Tetragonal SrPbSn2O6 from first principles

SrPbSn2O6 was derived from SrPbTi2O6 (I-42m; itself made from SrTiO3 by substitution) by replacing Ti by Sn.

Structure relaxed by PBEsol in the program VASP. Relaxed separately: the machine-learned potential MACE-MPA-0.

Computing times, on virtual CPUs of a shared server
Method | k-points | One run
PBEsol (VASP) | 6×6×6 | 3.1 min on 1 CPU
MACE-MPA-0 | n/a | under 1 s on 1 CPU
One run is the wall time to compute the 10-atom cell from scratch, at fixed geometry with those k-points, plus any analysis of its bands, orbitals and charges, which differs between methods.

A machine-learned potential finds that this structure, once disturbed, distorts and gains at least 11 meV per atom. Spin-orbit coupling is left out of the properties listed below, though the crystal holds Pb.

The crystal is tetragonal, I-42m (No. 121), with a = 5.681 Å, c = 8.283 Å. Its sites are O 8i (0.306, 0.306, 0.253), 4c (0, 1/2, 0); Sn 4d (0, 1/2, 1/4); Sr 2a (0, 0, 0); Pb 2b (0, 0, 1/2). Sr has 8 O at 2.58 to 2.84 Å.

At 0 K, MACE-MPA-0 finds it unstable, with imaginary vibration at the zone centre (down to 97i cm⁻¹).

Band gap (eV): PBEsol gives 1.53
Formation energy (eV/atom): PBEsol gives −1.919, MACE-MPA-0 gives −1.960
Volume per atom (Å³): PBEsol gives 13.37, MACE-MPA-0 gives 13.83
Harmonic-mean electron mass (m_e): PBEsol gives 0.431
Harmonic-mean hole mass (m_e): PBEsol gives 1.35

In PBEsol the gap is indirect; the valence edge is mainly O p and Pb s; the conduction edge is mainly Sn s and O p.